Eu2AlGe3 (Pnma)

The starting structure is that of Tb2AlGe3 (Pnma), with Tb replaced by Eu.

Method
VASP relaxed the atoms and the lattice in PBE+U, with PBE PAW potentials (Al, Ge_d, Eu), a 520 eV cutoff, Gaussian smearing of 0.1 eV, U = 6 eV on Eu f and 4×6×2 k-points along the computed cell's own vectors. The spins are collinear and spin–orbit coupling is left out, so no moment has an orbital part. An atom's moment is the part within a sphere round it, so the atoms' moments needn't add up to the cell's. In a test, a search of spin orders like the one below ended with antiparallel spins for three in four known antiferromagnets, and with parallel ones for seven in eight ferromagnets.

Computing times, on virtual CPUs of a shared Intel Xeon server
Method | k-points | Work | Runs | Total CPU time
PBE+U (VASP) | 4×6×2 | 1 cell of 24 atoms, relaxed | 6 | 67 h
A total includes any relaxation, mostly from another method's geometry, and further runs for band edges, spin states, other properties or references, whose cells and meshes can differ.

The PBE+U formation energy is against the pure elements, each relaxed by the same method, and has no fitted corrections. In a test on known compounds, such values lay typically 0.05 eV per atom from measured enthalpies, and over 0.18 in one case of ten. It doesn't show whether the crystal is stable against other compounds.

Structure
The crystal is orthorhombic, Pnma (No. 62), with a = 7.129 Å, b = 4.422 Å, c = 19.116 Å. These and the sites are of the conventional cell, and the computed one has 24 atoms.

Element | Site | Position | Spin moment in PBE+U (μB)
Al | 4c | 0.0370, 3/4, 0.0632 | −0.01
Ge | 4c | 0.2204, 1/4, 0.0353 | −0.03
Ge | 4c | 0.1188, 1/4, 0.8110 | −0.02
Ge | 4c | 0.0278, 3/4, 0.3098 | −0.02
Eu | 4c | 0.2033, 1/4, 0.1980 | 6.71
Eu | 4c | 0.1723, 1/4, 0.4209 | 6.73

Results
Property | Method and value
Net spin moment of the 24-atom cell | PBE+U gives 56.37 μB
Formation energy | PBE+U gives −0.523 eV/atom
Volume | PBE+U gives 25.11 Å³ per atom

In PBE+U the state given has parallel spins, and no gap or one of under 0.1 eV. Its spins started with sizes of 7 μB on Eu. The crystal was first relaxed from a start with parallel spins, and two other patterns of signs were then tried at that geometry. The first state is the one given. The nearest other had antiparallel spins that cancel, and lay within 1 meV per atom of Eu of it, above or below. So small a difference leaves the true order open. The relaxation kept the symmetry of the atoms and their starting spins. Any distortions of under 0.02 Å were then averaged out.